Trigonal YTlB2O6 from first principles

The starting structure is a calculated one, made by putting other elements into a structure from the Materials Project or the Crystallography Open Database and relaxing it with the learned potential PET-OMat.

Method
HSE06: hybrid DFT (VASP), gave the structure
r2SCAN: meta-GGA DFT (VASP), relaxed for itself
RPA@r2SCAN: random-phase approximation (VASP), at the HSE06 geometry

Computing times, on virtual CPUs of a shared Intel Xeon server
Method | k-points | One run
HSE06 (VASP) | 3×3×3 | 5.4 min on 8 CPUs
r2SCAN (VASP) | 7×7×7 | 4.9 min on 1 CPU
mBJ (VASP) | 7×7×7 | 3.1 min on 2 CPUs
mBEEF (VASP) | 7×7×7 | 2.8 min on 2 CPUs
RPA@r2SCAN (VASP) | n/a | 70 min on 16 CPUs
HSE06+BSE (VASP) | 6×6×6 | 15 min on 16 CPUs
One run is the wall time to compute the 10-atom cell from scratch, at fixed geometry with those k-points, plus any analysis of its bands, orbitals and charges, which differs between methods. Semilocal runs correct the energies, forces and stresses of HSE06 (VASP) for a coarse k-mesh, and a single run's time leaves them out. The time of a method with +BSE in its name includes its semilocal bands and screening, but not the run whose gap it borrows. The RPA's time for a cell covers about twenty starts of its program, on the primitive cell and several k-meshes, which count as one run.

Spin-orbit coupling is left out of the properties listed below, though the crystal holds Tl. The RPA's numerical error is about 5 meV per atom in a crystal with a clear gap and 15 in one without, or at times three times that, so it doesn't resolve smaller differences. The HSE06 k-mesh is coarse, which can put its gap about 0.05 eV off.

Structure
The crystal is trigonal, R-3 (No. 148, hexagonal axes), with a = 4.963 Å, c = 16.384 Å. Its sites are B 6c (0, 0, 0.2529); O 18f (0.0019, 0.2781, 0.2511); Y 3b (0, 0, 1/2); Tl 3a (0, 0, 0). Y has 6 O at 2.27 Å; Tl has 6 O at 2.26 Å; B has 3 O at 1.38 Å.

Stability
At 0 K, the machine-learned potential MACE-MPA-0+D3(BJ) finds no imaginary vibration in a supercell of 80 atoms.

Properties
Property | Method and value
Band gap (eV) | HSE06 gives 4.04, r2SCAN gives 2.83
Formation energy (eV/atom) | HSE06 gives −2.456, r2SCAN gives −2.565, RPA@r2SCAN gives −2.560
Volume per atom (Å³) | HSE06 gives 11.65, r2SCAN gives 11.73
Harmonic-mean electron mass (m_e) | r2SCAN gives 0.798
Harmonic-mean hole mass (m_e) | r2SCAN gives 1.43

In HSE06 the gap is indirect; the conduction edge is mainly Tl s and O p. Excitons were added by the Bethe-Salpeter equation (HSE06+BSE, in VASP), on r2SCAN bands moved rigidly to the gap of HSE06. In tests, such excitons' binding energies lay 10 to 90% above those of published calculations. The ions are held still. In a polar crystal their screening weakens the real binding, at times severalfold if it is well under 1 eV. The equation's k-mesh and limited bands can put its refractive index 5% off, or 10% near the absorption edge. HSE06's gap is often 1 to 3 eV too narrow in a wide-gap crystal, and about 1 eV in a thin film, which puts the excitons too low by as much, and an index up to 15% too high. In HSE06+BSE, the lowest direct exciton's binding energy is 0.87 eV, the lowest bright exciton's energy is 3.92 eV and the mean refractive index at 589 nm is 2.00. The binding energy counts from the smallest direct gap, and that exciton is dark or weak.